Tetragonal La4CuIn3 from first principles

The starting structure is a calculated one from the Alexandria database (agm005988045).

Method
Structure relaxed by r2SCAN in the program VASP. Also run on that structure: optPBE-vdW (VASP). Relaxed separately: PBEsol (VASP) and the machine-learned potential PET-OMat-S.

Computing times, on virtual CPUs of a shared Intel Xeon server
Method | k-points | One run
r2SCAN (VASP) | 10×10×2 | 8.2 min on 16 CPUs
PBEsol (VASP) | 10×10×2 | 1.8 min on 8 CPUs
optPBE-vdW (VASP) | 10×10×2 | 9.2 min on 1 CPU
PET-OMat-S | n/a | under 1 s on 1 CPU
One run is the wall time to compute the 8-atom cell from scratch, at fixed geometry with those k-points, plus any analysis of its bands, orbitals and charges, which differs between methods.

A machine-learned potential finds that this structure, once disturbed, distorts and gains at least 11 meV per atom. optPBE-vdW is a nonlocal van der Waals functional whose exchange was fitted to molecular dimers. The density of states is a broadened average over interpolated bands, and can be 20% or more from the value at the Fermi level itself.

Properties
Formation energy (eV/atom): r2SCAN gives −0.514, PBEsol gives −0.416, PET-OMat-S gives −0.423
Volume per atom (Å³): r2SCAN gives 29.11, PBEsol gives 27.60, PET-OMat-S gives 29.26
Bulk modulus (GPa): PET-OMat-S gives 47
Density of states at E_F (states/eV per atom): r2SCAN gives 0.82, PBEsol gives 0.94, optPBE-vdW gives 0.95

It has no band gap in r2SCAN. r2SCAN in the program GPAW has no result, as it didn't converge within the allowed steps.

Stability
At 0 K, PET-OMat-S finds it unstable, with imaginary vibration in a supercell of 32 atoms (down to 31i cm⁻¹).

Structure
data_La4CuIn3
_symmetry_space_group_name_H-M 'P4/mmm'
_symmetry_Int_Tables_number 123
_cell_length_a 3.729
_cell_length_b 3.729
_cell_length_c 16.747
_cell_angle_alpha 90
_cell_angle_beta 90
_cell_angle_gamma 90
loop_
_atom_site_label
_atom_site_fract_x
_atom_site_fract_y
_atom_site_fract_z
Cu1 0.5 0.5 0
In1 0.5 0.5 0.5
In2 0.5 0.5 0.2353
La1 0 0 0.105
La2 0 0 0.368